Relaxed structures: PbTi2SnO6

In PbTi2SnO6 at 8 GPa, every Sn atom was replaced by Ge, Zr, Nb or Ru. Each began in the structure of PbTi2SnO6, and the atoms and the lattice relaxed at 8 GPa within its symmetry.

PbTi2SnO6 (Fm-3m), at 8 GPa, relaxed in r2SCAN (VASP):
{"group": "Fm-3m", "cell": {"a": 7.76}, "sites": [["O", "24d", 0, 0.25, 0.25], ["Pb", "4a", 0, 0, 0], ["Sn", "4b", 0, 0, 0.5], ["Ti", "8c", 0.25, 0.25, 0.25]]}

PbTi2SnO6 (Fm-3m), at 8 GPa, relaxed in SG4 (VASP):
{"group": "Fm-3m", "cell": {"a": 7.72}, "sites": [["O", "24d", 0, 0.25, 0.25], ["Pb", "4a", 0, 0, 0], ["Sn", "4b", 0, 0, 0.5], ["Ti", "8c", 0.25, 0.25, 0.25]]}

PbTi2SnO6 (Fm-3m), at 8 GPa, relaxed in B3PW91 (VASP):
{"group": "Fm-3m", "cell": {"a": 7.748}, "sites": [["O", "24d", 0, 0.25, 0.25], ["Pb", "4a", 0, 0, 0], ["Sn", "4b", 0, 0, 0.5], ["Ti", "8c", 0.25, 0.25, 0.25]]}

PbTi2GeO6 (Fm-3m), at 8 GPa, relaxed in r2SCAN (VASP):
{"group": "Fm-3m", "cell": {"a": 7.703}, "sites": [["Ge", "4b", 0, 0, 0.5], ["O", "24d", 0, 0.25, 0.25], ["Pb", "4a", 0, 0, 0], ["Ti", "8c", 0.25, 0.25, 0.25]]}

PbTi2GeO6 (Fm-3m), at 8 GPa, relaxed in PBEsol (GPAW):
{"group": "Fm-3m", "cell": {"a": 7.671}, "sites": [["Ge", "4b", 0, 0, 0.5], ["O", "24d", 0, 0.25, 0.25], ["Pb", "4a", 0, 0, 0], ["Ti", "8c", 0.25, 0.25, 0.25]]}

PbTi2GeO6 (Fm-3m), at 8 GPa, relaxed in SG4 (VASP):
{"group": "Fm-3m", "cell": {"a": 7.663}, "sites": [["Ge", "4b", 0, 0, 0.5], ["O", "24d", 0, 0.25, 0.25], ["Pb", "4a", 0, 0, 0], ["Ti", "8c", 0.25, 0.25, 0.25]]}

PbTi2GeO6 (Fm-3m), at 8 GPa, relaxed in B3PW91 (VASP):
{"group": "Fm-3m", "cell": {"a": 7.69}, "sites": [["Ge", "4b", 0, 0, 0.5], ["O", "24d", 0, 0.25, 0.25], ["Pb", "4a", 0, 0, 0], ["Ti", "8c", 0.25, 0.25, 0.25]]}

PbTi2ZrO6 (Fm-3m), at 8 GPa, spin-polarized, relaxed in r2SCAN (VASP):
{"group": "Fm-3m", "cell": {"a": 7.691}, "sites": [["O", "24d", 0, 0.25, 0.25], ["Pb", "4a", 0, 0, 0], ["Ti", "8c", 0.25, 0.25, 0.25], ["Zr", "4b", 0, 0, 0.5]]}

PbTi2ZrO6 (Fm-3m), at 8 GPa, spin-polarized, relaxed in PBEsol (GPAW):
{"group": "Fm-3m", "cell": {"a": 7.648}, "sites": [["O", "24d", 0, 0.25, 0.25], ["Pb", "4a", 0, 0, 0], ["Ti", "8c", 0.25, 0.25, 0.25], ["Zr", "4b", 0, 0, 0.5]]}

PbTi2NbO6 (Fm-3m), at 8 GPa, spin-polarized, relaxed in r2SCAN (VASP) (doubtful: a missing or small moment may come from starting with too little spin, or none):
{"group": "Fm-3m", "cell": {"a": 7.662}, "sites": [["Nb", "4b", 0, 0, 0.5], ["O", "24d", 0, 0.25, 0.25], ["Pb", "4a", 0, 0, 0], ["Ti", "8c", 0.25, 0.25, 0.25]]}

PbTi2NbO6 (Fm-3m), at 8 GPa, spin-polarized, relaxed in PBEsol (GPAW) (doubtful):
{"group": "Fm-3m", "cell": {"a": 7.645}, "sites": [["Nb", "4b", 0, 0, 0.5], ["O", "24d", 0, 0.25, 0.25], ["Pb", "4a", 0, 0, 0], ["Ti", "8c", 0.25, 0.25, 0.25]]}

PbTi2RuO6 (Fm-3m), at 8 GPa, spin-polarized, relaxed in r2SCAN (VASP):
{"group": "Fm-3m", "cell": {"a": 7.69}, "sites": [["O", "24d", 0, 0.25, 0.25], ["Pb", "4a", 0, 0, 0], ["Ru", "4b", 0, 0, 0.5], ["Ti", "8c", 0.25, 0.25, 0.25]]}

PbTi2RuO6 (Fm-3m), at 8 GPa, spin-polarized, relaxed in PBEsol (GPAW):
{"group": "Fm-3m", "cell": {"a": 7.657}, "sites": [["O", "24d", 0, 0.25, 0.25], ["Pb", "4a", 0, 0, 0], ["Ru", "4b", 0, 0, 0.5], ["Ti", "8c", 0.25, 0.25, 0.25]]}
